Relaxed structures: HfZrN2

In HfZrN2, one N atom in 16 (next to 4 Hf and 2 Zr) was replaced by C, O or Cl. All runs used one cell of 32 atoms, in which the atoms and the lattice relaxed.

HfZrN2 (Pmma), relaxed in PBEsol (Quantum ESPRESSO):
{"group": "Pmma", "cell": {"a": 5.413, "b": 3.144, "c": 5.444}, "sites": [["Hf", "2e", 0.25, 0, 0.833], ["N", "2b", 0, 0.5, 0], ["N", "2c", 0, 0, 0.5], ["Zr", "2f", 0.25, 0.5, 0.3338]]}

C substituting for N (next to 4 Hf and 2 Zr) in HfZrN2 (Pmma), 1 in 16, relaxed in PBEsol (Quantum ESPRESSO):
{"group": "C2/m", "cell": {"a": 10.834, "b": 12.6, "c": 7.688, "beta": 134.8}, "sites": [["C", "2b", 0, 0.5, 0], ["Hf", "8j", 0.2073, 0.3748, 0.1678], ["Hf", "8j", 0.2088, 0.1248, 0.167], ["N", "2a", 0, 0, 0], ["N", "4e", 0.25, 0.25, 0], ["N", "4g", 0, 0.2487, 0], ["N", "4h", 0, 0.1247, 0.5], ["N", "4h", 0, 0.3735, 0.5], ["N", "4i", 0.2486, 0, 0.0006], ["N", "8j", 0.249, 0.1254, 0.4979], ["Zr", "4i", 0.0411, 0, 0.3326], ["Zr", "4i", 0.0438, 0.5, 0.3351], ["Zr", "8j", 0.0418, 0.2496, 0.333]]}

O substituting for N (next to 4 Hf and 2 Zr) in HfZrN2 (Pmma), 1 in 16, relaxed in PBEsol (Quantum ESPRESSO):
{"group": "C2/m", "cell": {"a": 10.839, "b": 12.571, "c": 7.678, "beta": 134.86}, "sites": [["Hf", "8j", 0.2081, 0.1248, 0.1668], ["Hf", "8j", 0.2134, 0.373, 0.1696], ["N", "2a", 0, 0, 0], ["N", "4e", 0.25, 0.25, 0], ["N", "4g", 0, 0.251, 0], ["N", "4h", 0, 0.1257, 0.5], ["N", "4h", 0, 0.3758, 0.5], ["N", "4i", 0.2481, 0.5, 0.0011], ["N", "8j", 0.2493, 0.3756, 0.4983], ["O", "2b", 0, 0.5, 0], ["Zr", "4i", 0.041, 0.5, 0.3366], ["Zr", "4i", 0.0426, 0, 0.335], ["Zr", "8j", 0.0427, 0.2508, 0.334]]}

Cl substituting for N (next to 4 Hf and 2 Zr) in HfZrN2 (Pmma), 1 in 16, relaxed in PBEsol (Quantum ESPRESSO):
{"group": "C2/m", "cell": {"a": 10.973, "b": 12.658, "c": 7.757, "beta": 134.97}, "sites": [["Cl", "2a", 0, 0, 0], ["Hf", "8j", 0.2064, 0.3761, 0.2478], ["Hf", "8j", 0.2254, 0.1332, 0.2722], ["N", "2b", 0, 0.5, 0], ["N", "4f", 0.25, 0.25, 0.5], ["N", "4g", 0, 0.2496, 0], ["N", "4h", 0, 0.1269, 0.5], ["N", "4h", 0, 0.3734, 0.5], ["N", "4i", 0.2483, 0.5, 0.4995], ["N", "8j", 0.2496, 0.3755, 0.9993], ["Zr", "4i", 0.0436, 0, 0.7339], ["Zr", "4i", 0.0438, 0.5, 0.7519], ["Zr", "8j", 0.044, 0.2479, 0.755]]}
